Tetragonal AuAg2S2 from first principles

The starting structure is a calculated one from the Alexandria database (agm005941542).

r2SCAN: meta-GGA DFT (our DFT code), gave the structure
PBEsol: plane-wave DFT (our DFT code), relaxed for itself
MACE-MPA-0: machine-learned potential, relaxed for itself

Computing times, on virtual CPUs of a shared AMD EPYC server
Method | k-points | One run
r2SCAN (our DFT code) | 10×10×10 | 56 s on 1 CPU
r2SCAN (VASP) | 10×10×10 | not given
PBEsol (our DFT code) | 10×10×10 | 36 s on 1 CPU
SCAN+rVV10 (VASP) | 10×10×10 | not given
r2SCAN+SOC (our DFT code) | 10×10×10 | 49 s on 2 CPUs
HSE06 (our DFT code) | 10×10×10 | 31 s on 12 CPUs
MACE-MPA-0 | n/a | under 1 s on 1 CPU
One run is the wall time to compute the 5-atom cell from scratch, at fixed geometry with those k-points, plus any analysis of its bands, orbitals and charges, which differs between methods.

The formation energy's elemental references include the S8 molecule. The density of states is a broadened average over interpolated bands, and can be 20% or more from the value at the Fermi level itself.

Formation energy (eV/atom): r2SCAN gives −0.119, PBEsol gives −0.027, MACE-MPA-0 gives −0.016
Volume per atom (Å³): r2SCAN gives 20.75, PBEsol gives 19.80, MACE-MPA-0 gives 21.77
Bulk modulus (GPa): MACE-MPA-0 gives 40
Density of states at E_F (states/eV per atom): r2SCAN gives 0.20, PBEsol gives 0.20
Highest phonon at Γ (cm⁻¹): PBEsol gives 324, MACE-MPA-0 gives 298

It has no band gap in r2SCAN, and the states at the Fermi level are mainly S p and Ag d. It has none in HSE06 either.

At 0 K, PBEsol finds a vibration that is very soft or unstable.

The crystal is tetragonal (I4/mmm). Its primitive cell in POSCAR format:
AuAg2S2
1.0
3.6402 0 0
0 3.6402 0
-1.8201 -1.8201 7.8309
S Ag Au
2 2 1
Direct
0.1477 0.1477 0.2953
0.8523 0.8523 0.7047
0.3505 0.3505 0.701
0.6495 0.6495 0.299
0 0 0